Relaxed structures: Ta8Ge5

In Ta8Ge5, one Ge atom in 10 (12-fold site) was replaced by Al, Si or Sn. All runs used one cell of 26 atoms, in which the atoms and the lattice relaxed.

Ta8Ge5 (R-3m), relaxed in r2SCAN:
{"group": "R-3m", "cell": {"a": 5.597, "c": 25.818}, "sites": [["Ge", "3a", 0, 0, 0], ["Ge", "3b", 0, 0, 0.5], ["Ge", "9d", 0, 0.5, 0.5], ["Ta", "6c", 0, 0, 0.3124], ["Ta", "18h", 0.0031, 0.5016, 0.253]]}

Ta8Ge5 (R-3m), relaxed in PBEsol:
{"group": "R-3m", "cell": {"a": 5.567, "c": 25.648}, "sites": [["Ge", "3a", 0, 0, 0], ["Ge", "3b", 0, 0, 0.5], ["Ge", "9d", 0, 0.5, 0.5], ["Ta", "6c", 0, 0, 0.312], ["Ta", "18h", 0.0038, 0.5019, 0.2532]]}

Al substituting for Ge (12-fold site) in Ta8Ge5 (R-3m), 1 in 10, relaxed in r2SCAN:
{"group": "R-3m", "cell": {"a": 5.581, "c": 51.982}, "sites": [["Al", "3b", 0, 0, 0.5], ["Ge", "3a", 0, 0, 0], ["Ge", "6c", 0, 0, 0.2503], ["Ge", "9d", 0, 0.5, 0.5], ["Ge", "9e", 0, 0.5, 0], ["Ta", "6c", 0, 0, 0.0929], ["Ta", "6c", 0, 0, 0.4058], ["Ta", "18h", 0.0031, 0.5016, 0.6237], ["Ta", "18h", 0.0046, 0.5023, 0.123]]}

Al substituting for Ge (12-fold site) in Ta8Ge5 (R-3m), 1 in 10, relaxed in PBEsol:
{"group": "R-3m", "cell": {"a": 5.552, "c": 51.631}, "sites": [["Al", "3b", 0, 0, 0.5], ["Ge", "3a", 0, 0, 0], ["Ge", "6c", 0, 0, 0.2503], ["Ge", "9d", 0, 0.5, 0.5], ["Ge", "9e", 0, 0.5, 0], ["Ta", "6c", 0, 0, 0.0932], ["Ta", "6c", 0, 0, 0.4056], ["Ta", "18h", 0.0038, 0.5019, 0.6236], ["Ta", "18h", 0.0053, 0.5026, 0.123]]}

Si substituting for Ge (12-fold site) in Ta8Ge5 (R-3m), 1 in 10, relaxed in r2SCAN:
{"group": "R-3m", "cell": {"a": 5.585, "c": 51.575}, "sites": [["Ge", "3b", 0, 0, 0.5], ["Ge", "6c", 0, 0, 0.2503], ["Ge", "9d", 0, 0.5, 0.5], ["Ge", "9e", 0, 0.5, 0], ["Si", "3a", 0, 0, 0], ["Ta", "6c", 0, 0, 0.0936], ["Ta", "6c", 0, 0, 0.406], ["Ta", "18h", 0.0032, 0.5016, 0.1234], ["Ta", "18h", 0.0045, 0.5022, 0.6238]]}

Si substituting for Ge (12-fold site) in Ta8Ge5 (R-3m), 1 in 10, relaxed in PBEsol:
{"group": "R-3m", "cell": {"a": 5.556, "c": 51.241}, "sites": [["Ge", "3b", 0, 0, 0.5], ["Ge", "6c", 0, 0, 0.2503], ["Ge", "9d", 0, 0.5, 0.5], ["Ge", "9e", 0, 0.5, 0], ["Si", "3a", 0, 0, 0], ["Ta", "6c", 0, 0, 0.0938], ["Ta", "6c", 0, 0, 0.4059], ["Ta", "18h", 0.0038, 0.5019, 0.1233], ["Ta", "18h", 0.0051, 0.5025, 0.6237]]}

Sn substituting for Ge (12-fold site) in Ta8Ge5 (R-3m), 1 in 10, relaxed in r2SCAN:
{"group": "R-3m", "cell": {"a": 5.62, "c": 52.135}, "sites": [["Ge", "3b", 0, 0, 0.5], ["Ge", "6c", 0, 0, 0.2489], ["Ge", "9d", 0, 0.5, 0.5], ["Ge", "9e", 0, 0.5, 0], ["Sn", "3a", 0, 0, 0], ["Ta", "6c", 0, 0, 0.0948], ["Ta", "6c", 0, 0, 0.4074], ["Ta", "18h", 0.0015, 0.5007, 0.6219], ["Ta", "18h", 0.0034, 0.5017, 0.124]]}

Sn substituting for Ge (12-fold site) in Ta8Ge5 (R-3m), 1 in 10, relaxed in PBEsol:
{"group": "R-3m", "cell": {"a": 5.592, "c": 51.752}, "sites": [["Ge", "3a", 0, 0, 0], ["Ge", "6c", 0, 0, 0.2511], ["Ge", "9d", 0, 0.5, 0.5], ["Ge", "9e", 0, 0.5, 0], ["Sn", "3b", 0, 0, 0.5], ["Ta", "6c", 0, 0, 0.0928], ["Ta", "6c", 0, 0, 0.4051], ["Ta", "18h", 0.0022, 0.5011, 0.1219], ["Ta", "18h", 0.0041, 0.502, 0.6239]]}
